Crystal record: Ti2PdPtSi4 (Pm)

Ti2PdPtSi4 was built from Ti2PdNiSi4 (Pm; itself made from NiSi by substitution) by replacing Ni by Pt.

Method
We optimised the atoms and lattice with plane-wave PBEsol in VASP, keeping the symmetry. For comparison we relaxed it with the machine-learned potential MACE-MPA-0.

Computing times, on virtual CPUs of a shared server
Method | k-points | One run
PBEsol (VASP) | 7×9×6 | 3.6 min on 1 CPU
MS2 (VASP) | 7×9×6 | 5.1 min on 4 CPUs
MACE-MPA-0 | n/a | under 1 s on 1 CPU
One run is the wall time to compute the 8-atom cell from scratch, at fixed geometry with those k-points, plus any analysis of its bands, orbitals and charges, which differs between methods.

The density of states is a broadened average over interpolated bands, and can be 20% or more from the value at the Fermi level itself. The orbitals' densities at the program's own Fermi level add up to more than the PBEsol density of states. Two such values in three are over 10% too low, and some by half.

Structure
Monoclinic, Pm (No. 6), with a = 5.419 Å, b = 3.726 Å, c = 6.006 Å, β = 90.8°
Si 1b (0.587, 1/2, 0.819), 1a (0.417, 0, 0.180), 1b (0.840, 1/2, 0.271), 1a (0.157, 0, 0.729)
Ti 1a (0.709, 0, 0.526), 1b (0.285, 1/2, 0.472)
Pt 1b (0.195, 1/2, 0.004)
Pd 1a (0.809, 0, 0.998)

Stability
At 0 K, MACE-MPA-0 finds a vibration that is very soft or unstable.

Properties
Property | Method and value
Formation energy (eV/atom) | PBEsol gives −0.576, MACE-MPA-0 gives −0.504
Volume per atom (Å³) | PBEsol gives 15.16, MACE-MPA-0 gives 15.71
Bulk modulus (GPa) | MACE-MPA-0 gives 109
Density of states at E_F (states/eV per atom) | PBEsol gives 0.31

It has no band gap in PBEsol, and the states at the Fermi level are mainly Ti d.